Computed properties of Pt3P2I2 (C2/m)

This crystal was built from Ni3P2I2 (C2/m; itself made from Cr3Te4 by substitution) by replacing Ni by Pt.

VASP relaxed the cell in PBE, with PBE PAW potentials (P, I, Pt), a 500 eV cutoff, Gaussian smearing of 0.1 eV. A copy was also relaxed with the machine-learned potential PET-OMat-S.

Computing times, on virtual CPUs of a shared server
Method | k-points | One run
PBE (VASP) | 11×8×11 | 2.6 min on 8 CPUs
LAK (VASP) | 11×8×11 | 8.8 min on 16 CPUs
PET-OMat-S | n/a | under 1 s on 1 CPU
One run is the wall time to compute the 7-atom cell from scratch, at fixed geometry with those k-points, plus any analysis of its bands, orbitals and charges, which differs between methods.

The cell's proportions changed by 42% as it relaxed. A machine-learned potential finds that this structure, once disturbed, distorts and gains at least 15 meV per atom. The density of states is a broadened average over interpolated bands, and can be 20% or more from the value at the Fermi level itself. The formation energy's elemental references include the I2 molecule and orthorhombic P.

{"space_group": "C2/m (No. 12)", "abc_angstrom": [13.647, 3.591, 6.925], "angles": [90, 91.34, 90], "sites": [["P", "4i", 0.1633, 0, 0.0606], ["Pt", "2a", 0, 0, 0], ["Pt", "4i", 0.7437, 0, 0.2219], ["I", "4i", 0.3681, 0, 0.43]]}

Property | Method and value
Formation energy (eV/atom) | PBE gives −0.254, PET-OMat-S gives −0.267
Volume per atom (Å³) | PBE gives 24.23, PET-OMat-S gives 24.03
Bulk modulus (GPa) | PET-OMat-S gives 59
Density of states at E_F (states/eV per atom) | PBE gives 0.21

It has no band gap in PBE, and the states at the Fermi level are mainly Pt d.

At 0 K, PET-OMat-S finds it unstable, with imaginary vibration in a supercell of 56 atoms (down to 66i cm⁻¹).